Relaxed structures: WMoSe2Te2

In WMoSe2Te2, one W atom in 4 was replaced by V, Nb or Ta. All runs used one cell of 24 atoms, in which the atoms and the lattice relaxed.

WMoSe2Te2 (P-6m2), relaxed in rev-vdW-DF2 (VASP):
{"group": "P-6m2", "cell": {"a": 3.413, "c": 13.612}, "sites": [["Mo", "1d", "1/3", "2/3", 0.5], ["Se", "2h", "1/3", "2/3", 0.1212], ["Te", "2g", 0, 0, 0.3632], ["W", "1a", 0, 0, 0]]}

V substituting for W in WMoSe2Te2 (P-6m2), 1 in 4, relaxed in rev-vdW-DF2 (VASP):
{"group": "P-6m2", "cell": {"a": 6.822, "c": 13.489}, "sites": [["Mo", "1f", "2/3", "1/3", 0.5], ["Mo", "3k", 0.1674, 0.3348, 0.5], ["Se", "2i", "2/3", "1/3", 0.1217], ["Se", "6n", 0.164, 0.3279, 0.12], ["Te", "2g", 0, 0, 0.3622], ["Te", "6n", 0.5, 0, 0.3611], ["V", "1a", 0, 0, 0], ["W", "3j", 0.0004, 0.5002, 0]]}

Nb substituting for W in WMoSe2Te2 (P-6m2), 1 in 4, relaxed in rev-vdW-DF2 (VASP):
{"group": "P-6m2", "cell": {"a": 6.848, "c": 13.515}, "sites": [["Mo", "1f", "2/3", "1/3", 0.5], ["Mo", "3k", 0.1669, 0.3337, 0.5], ["Nb", "1a", 0, 0, 0], ["Se", "2i", "2/3", "1/3", 0.1207], ["Se", "6n", 0.1689, 0.3378, 0.1229], ["Te", "2g", 0, 0, 0.3622], ["Te", "6n", 0.5, 0.0001, 0.3619], ["W", "3j", 0.0022, 0.5011, 0]]}

Ta substituting for W in WMoSe2Te2 (P-6m2), 1 in 4, relaxed in rev-vdW-DF2 (VASP):
{"group": "P-6m2", "cell": {"a": 6.849, "c": 13.526}, "sites": [["Mo", "1f", "2/3", "1/3", 0.5], ["Mo", "3k", 0.1668, 0.3336, 0.5], ["Se", "2i", "2/3", "1/3", 0.121], ["Se", "6n", 0.1686, 0.3372, 0.1227], ["Ta", "1a", 0, 0, 0], ["Te", "2g", 0, 0, 0.3622], ["Te", "6n", 0.5, 0.0001, 0.3621], ["W", "3j", 0.0006, 0.5003, 0]]}
